Crystal record: Au2In2Bi (Cmc21)

The starting structure is a calculated one from the Alexandria database (agm005828348).

Method
Structure relaxed by r2SCAN in our DFT code. Relaxed separately: PBEsol (our DFT code) and the machine-learned potential PET-MAD-S 1.6.

Computing times, on virtual CPUs of a shared AMD EPYC server
Method | k-points | One run
r2SCAN (our DFT code) | 7×6×7 | 3.6 min on 1 CPU
r2SCAN (VASP) | 7×6×7 | not given
PBEsol (our DFT code) | 7×6×7 | 2 min on 1 CPU
r2SCAN+SOC (our DFT code) | 7×6×7 | 2 min on 4 CPUs
HSE06 (our DFT code) | 7×6×7 | 66 s on 16 CPUs
HISS (our DFT code) | 7×6×7 | 72 s on 16 CPUs
PET-MAD-S 1.6 | n/a | under 1 s on 1 CPU
One run is the wall time to compute the 10-atom cell from scratch, at fixed geometry with those k-points, plus any analysis of its bands, orbitals and charges, which differs between methods.

The density of states is a broadened average over interpolated bands, and can be 20% or more from the value at the Fermi level itself.

Structure
The crystal is orthorhombic (Cmc21). Its primitive cell in extended XYZ format, in Å:
10
Lattice="4.1098 0 0 0 0 6.0037 2.0549 -9.6759 0" pbc="T T T"
In 2.055 -4.403 1.383
In 4.11 -5.273 4.385
In 2.055 -0.909 5.72
In 4.11 -8.767 2.718
Au 2.055 -6.707 3.064
Au 4.11 -2.968 0.062
Au 2.055 -3.25 3.971
Au 4.11 -6.426 0.969
Bi 2.055 -8.014 5.63
Bi 4.11 -1.662 2.628

Properties
Property | r2SCAN | PBEsol | PET-MAD-S 1.6
Formation energy (eV/atom) | −0.136 | −0.137 | −0.130
Volume per atom (Å³) | 23.87 | 23.05 | 23.87
Bulk modulus (GPa) | n/a | 69 | n/a
Density of states at E_F (states/eV per atom) | 0.31 | 0.35 | n/a
Shear modulus (GPa) | n/a | 14 | n/a
Debye temperature from elasticity (K) | n/a | 130 | n/a
Highest phonon at Γ (cm⁻¹) | n/a | 141 | 145

It has no band gap in r2SCAN. It has none in HSE06 or HISS either.

Stability
At 0 K, PBEsol finds no imaginary vibration at the zone centre, though PET-MAD-S 1.6 finds almost no stiffness against one strain.